MgTiS3 (Cm)

MgTiS3 was modelled from MgTiO3 (Cm; itself made from Ga2O3 by substitution) by replacing O by S.

How was it computed?
Structure relaxed by r2SCAN in the program VASP. Also run on that structure: the hybrid HSE06 (VASP). Relaxed separately: PBEsol (GPAW).

Computing times, on virtual CPUs of a shared Intel Xeon server
Method | k-points | One run
r2SCAN (VASP) | 8×5×8 | not given
PBEsol (GPAW) | 8×5×8 | 8.5 min on 8 CPUs
r2SCAN+rVV10 (VASP) | 8×5×8 | not given
HSE06 (VASP) | 5×3×5 | not given
One run is the wall time to compute the 10-atom cell from scratch, at fixed geometry with those k-points, plus any analysis of its bands, orbitals and charges, which differs between methods.

The formation energy's elemental references include the S8 molecule.

Where are the atoms?
data_MgTiS3
_symmetry_space_group_name_H-M 'Cm'
_symmetry_Int_Tables_number 8
_cell_length_a 18.544
_cell_length_b 3.529
_cell_length_c 6.122
_cell_angle_alpha 90
_cell_angle_beta 92.88
_cell_angle_gamma 90
loop_
_atom_site_label
_atom_site_fract_x
_atom_site_fract_y
_atom_site_fract_z
S1 0.557 0 0.0687
S2 0.4486 0 0.5088
S3 0.1077 0 0.51
S4 0.7713 0 0.583
S5 0.8996 0 0.0077
S6 0.217 0 0.1032
Mg1 0.3154 0 0.8353
Mg2 0.0111 0 0.7806
Ti1 0.6803 0 0.3289
Ti2 0.992 0 0.2738

Ti has 6 S at 2.24 to 2.72 Å.

What is known of its stability?
At 0 K, the machine-learned potential MACE-MPA-0 finds it unstable, with imaginary vibration at the zone centre (down to 32i cm⁻¹).

What does the calculation predict?
Property | r2SCAN | HSE06 | PBEsol
Band gap (eV) | 0.27 | 0.81 | 0.00
Formation energy (eV/atom) | −1.462 | n/a | −1.290
Volume per atom (Å³) | 20.01 | n/a | 19.30

The r2SCAN gap is so narrow that the bands may be crossed or inverted. Local-orbital LDA in the program CP2K has no result, as its relaxation didn't settle in 14 steps.